Relaxed structures: SnSi4C5

In SnSi4C5, a fraction x of the Sn atoms was replaced by Ge. Every composition used one cell of 20 atoms with 2 of these sites, and the atoms and the lattice relaxed.

GeSi4C5 (R3m), relaxed in PBEsol (GPAW):
{"group": "R3m", "cell": {"a": 3.115, "c": 38.275}, "sites": [["C", "3a", 0, 0, 0.002], ["C", "3a", 0, 0, 0.1334], ["C", "3a", 0, 0, 0.4011], ["C", "3a", 0, 0, 0.598], ["C", "3a", 0, 0, 0.8658], ["Ge", "3a", 0, 0, 0.9499], ["Si", "3a", 0, 0, 0.0839], ["Si", "3a", 0, 0, 0.3514], ["Si", "3a", 0, 0, 0.5487], ["Si", "3a", 0, 0, 0.8163]]}
